MnPTe3 (C2/m)

This crystal was derived from MnPS3 (C2/m) by replacing S by Te.

We optimised the atoms and lattice with plane-wave rev-vdW-DF2 in VASP, keeping the symmetry. We then ran the hybrid HSEsol (VASP), SCAN (VASP) and RPBE (GPAW) on the result.

Computing times, on virtual CPUs of a shared server
Method | k-points | One run
rev-vdW-DF2 (VASP) | 6×6×5 | not given
RPBE (GPAW) | 6×6×5 | 2.4 min on 8 CPUs
SCAN (VASP) | 6×6×5 | not given
HSEsol (VASP) | 3×3×3 | not given
One run is the wall time to compute the 10-atom cell from scratch, at fixed geometry with those k-points, plus any analysis of its bands, orbitals and charges, which differs between methods.

The density of states is a broadened average over interpolated bands, and can be 20% or more from the value at the Fermi level itself. The formation energy's elemental references include antiferromagnetic fcc Mn and orthorhombic P. The spins were started parallel, and another order may lie lower.

The crystal is monoclinic (C2/m). Its primitive cell in JSON:
{"lattice_angstrom": [[3.3941, -5.8473, -0.0033], [3.3941, 5.8473, -0.0033], [-2.2456, 0.0, 6.762]], "species": ["P", "P", "Te", "Te", "Te", "Te", "Te", "Te", "Mn", "Mn"], "fractional": [[0.0542, 0.0542, 0.1661], [0.9458, 0.9458, 0.8339], [0.4555, 0.0852, 0.254], [0.9148, 0.5445, 0.746], [0.2879, 0.2879, 0.7414], [0.7121, 0.7121, 0.2586], [0.5445, 0.9148, 0.746], [0.0852, 0.4555, 0.254], [0.3341, 0.6659, 0.0], [0.6659, 0.3341, 0.0]]}

In rev-vdW-DF2 it is unstable against its elements.

Formation energy (eV/atom): rev-vdW-DF2 gives 0.030
Spin moment per atom (μB): rev-vdW-DF2 gives 0.72, HSEsol gives 0.93, SCAN gives 0.80, RPBE gives 0.75
Volume per atom (Å³): rev-vdW-DF2 gives 26.83
Density of states at E_F (states/eV per atom): rev-vdW-DF2 gives 0.75, SCAN gives 0.43, RPBE gives 0.63

It has no band gap in rev-vdW-DF2, and the states at the Fermi level are mainly Mn d and Te p.